Tetragonal Hf2TaMo3 from first principles

Hf2TaMo3 was built from Ti2TaMo3 (P4mm; itself made from Ti by substitution) by replacing Ti by Hf.

The geometry is from PBEsol (our DFT code, 420 eV cutoff) under symmetry constraints. Values from the hybrid HSE06 (our DFT code) follow a separate relaxation.

Computing times, on virtual CPUs of a shared AMD EPYC server
Method | k-points | One run
PBEsol (our DFT code) | 12×12×4 | 57 s on 1 CPU
r2SCAN (our DFT code) | 12×12×4 | 79 s on 1 CPU
TM (VASP) | 12×12×4 | not given
HSEsol (our DFT code) | 10×10×3 | 75 s on 4 CPUs
HSE06 (our DFT code) | 10×10×3 | 64 s on 4 CPUs
PBEsol+DMFT (w2dynamics) | 12×12×4 | not given
One run is the wall time to compute the 6-atom cell from scratch, at fixed geometry with those k-points, plus any analysis of its bands, orbitals and charges, which differs between methods. DMFT's k-points and times are for primitive cells, which can have fewer atoms, and one run covers its bands and all the iterations of its loop.

The plasma energy is the unscreened one, from the bands' slopes on the Fermi surface, which was sampled on a fine grid of its own, and not on the k-mesh. It is not the plasmon's energy, which is shifted by transitions between bands. Among metals that have been measured, Drude fits to optical data mostly come within 10% of such values for simple and noble metals. They are up to about 40% lower for transition metals and their compounds, and lower still for strongly correlated ones. The mean over directions is a root mean square, and can be far from the value in any one direction: here the values in the basal plane and along c differ by a factor of up to 1.7. Spin-orbit coupling can matter with Hf and Ta: in tests on metals with 5d elements, it lowered the plasma energy by 5% typically and 17% at most. The resistivity is only the part that phonons cause in a perfect, ordered crystal, by the Boltzmann equation with harmonic phonons and no thermal expansion. In tests, half of 74 compounds measured 1.1 to 2 times r2SCAN's value, or 1.2 to 2.1 times PBEsol's, in part from their defects. A quarter measured more, carbides often several times as much, and a few about a third less than was computed. Spin-orbit coupling is left out, and can matter with Hf or Ta: in tests with Ta, W, Re, Ir and Pt, leaving it out put the resistivity 4 to 36% low. The mean over directions is the inverse of the mean conductivity, and is near a polycrystal's value. HSE06 tends to make a metal's bands too wide and its moments too large, so a GGA is often nearer to measurement.

Tetragonal, P4mm (No. 99), with a = 3.221 Å, c = 10.030 Å
Hf 1b (1/2, 1/2, 0.1669), 1a (0, 0, 0.6735)
Mo 1a (0, 0, 0.9890), 1a (0, 0, 0.3395), 1b (1/2, 1/2, 0.8486)
Ta 1b (1/2, 1/2, 0.4825)

Property | PBEsol | HSE06
Formation energy (eV/atom) | −0.083 | −0.046
Volume per atom (Å³) | 17.35 | 17.80
Resistivity from phonons at 300 K (mean over directions), in μΩ cm | 21.72 | n/a
Drude plasma energy (mean over directions), in eV | 5.51 | n/a

It has no band gap in PBEsol, and the states at the Fermi level are mainly Mo d and Hf d. It has none in HSEsol or HSE06 either. Dynamical mean-field theory (PBEsol+DMFT in w2dynamics; U = 3.2 eV and J = 0.53 eV on Mo d) describes the paramagnet at 600 K. Such results depend on U and J. The paramagnet is a Fermi liquid. It has a mass enhancement of 1.1 and no large unscreened d moment.

At 0 K, PBEsol finds no imaginary vibration in a supercell of 192 atoms, though r2SCAN in our DFT code finds an imaginary vibration in a supercell of 192 atoms, which may only come from too few k-points.